Relaxed structures: BiSO

In BiSO, every Bi atom was replaced by P, As or Sb. Each began in the structure of BiSO, and the atoms and the lattice relaxed within its symmetry.

BiSO (I4/mmm), relaxed in LDA (SIESTA):
{"group": "I4/mmm", "cell": {"a": 3.912, "c": 14.297}, "sites": [["Bi", "4e", 0, 0, 0.1598], ["O", "4d", 0, 0.5, 0.25], ["S", "4e", 0, 0, 0.427]]}

PSO (I4/mmm), unstable to distortion according to a learned potential, relaxed in r2SCAN (VASP):
{"group": "I4/mmm", "cell": {"a": 3.465, "c": 13.519}, "sites": [["O", "4d", 0, 0.5, 0.25], ["P", "4e", 0, 0, 0.1706], ["S", "4e", 0, 0, 0.4254]]}

PSO (I4/mmm), unstable to distortion according to a learned potential, relaxed in PBEsol (VASP):
{"group": "I4/mmm", "cell": {"a": 3.436, "c": 13.326}, "sites": [["O", "4d", 0, 0.5, 0.25], ["P", "4e", 0, 0, 0.1694], ["S", "4e", 0, 0, 0.4239]]}

PSO (I4/mmm), unstable to distortion according to a learned potential, relaxed in LDA (SIESTA):
{"group": "I4/mmm", "cell": {"a": 3.44, "c": 13.197}, "sites": [["O", "4d", 0, 0.5, 0.25], ["P", "4e", 0, 0, 0.1669], ["S", "4e", 0, 0, 0.4224]]}

AsSO (I4/mmm), unstable to distortion according to a learned potential, relaxed in PBEsol (VASP):
{"group": "I4/mmm", "cell": {"a": 3.581, "c": 13.717}, "sites": [["As", "4e", 0, 0, 0.1668], ["O", "4d", 0, 0.5, 0.25], ["S", "4e", 0, 0, 0.4256]]}

AsSO (I4/mmm), unstable to distortion according to a learned potential, relaxed in LDA (SIESTA):
{"group": "I4/mmm", "cell": {"a": 3.589, "c": 13.558}, "sites": [["As", "4e", 0, 0, 0.1644], ["O", "4d", 0, 0.5, 0.25], ["S", "4e", 0, 0, 0.424]]}

SbSO (I4/mmm), unstable to distortion according to a learned potential, relaxed in r2SCAN (VASP):
{"group": "I4/mmm", "cell": {"a": 3.817, "c": 14.297}, "sites": [["O", "4d", 0, 0.5, 0.25], ["S", "4e", 0, 0, 0.4285], ["Sb", "4e", 0, 0, 0.164]]}

SbSO (I4/mmm), unstable to distortion according to a learned potential, relaxed in PBEsol (VASP):
{"group": "I4/mmm", "cell": {"a": 3.803, "c": 14.146}, "sites": [["O", "4d", 0, 0.5, 0.25], ["S", "4e", 0, 0, 0.4274], ["Sb", "4e", 0, 0, 0.1626]]}

SbSO (I4/mmm), unstable to distortion according to a learned potential, relaxed in LDA (SIESTA):
{"group": "I4/mmm", "cell": {"a": 3.819, "c": 13.904}, "sites": [["O", "4d", 0, 0.5, 0.25], ["S", "4e", 0, 0, 0.4254], ["Sb", "4e", 0, 0, 0.16]]}

SbSO (I4/mmm), held on the lattice of BiSO, relaxed in r2SCAN (VASP):
{"group": "I4/mmm", "cell": {"a": 3.932, "c": 14.676}, "sites": [["O", "4d", 0, 0.5, 0.25], ["S", "4e", 0, 0, 0.4296], ["Sb", "4e", 0, 0, 0.1676]]}

SbSO (I4/mmm), held on the lattice of BiSO, relaxed in PBEsol (VASP):
{"group": "I4/mmm", "cell": {"a": 3.909, "c": 14.533}, "sites": [["O", "4d", 0, 0.5, 0.25], ["S", "4e", 0, 0, 0.4287], ["Sb", "4e", 0, 0, 0.1662]]}

SbSO (I4/mmm), held on the lattice of BiSO, relaxed in LDA (SIESTA):
{"group": "I4/mmm", "cell": {"a": 3.913, "c": 14.29}, "sites": [["O", "4d", 0, 0.5, 0.25], ["S", "4e", 0, 0, 0.4266], ["Sb", "4e", 0, 0, 0.1635]]}
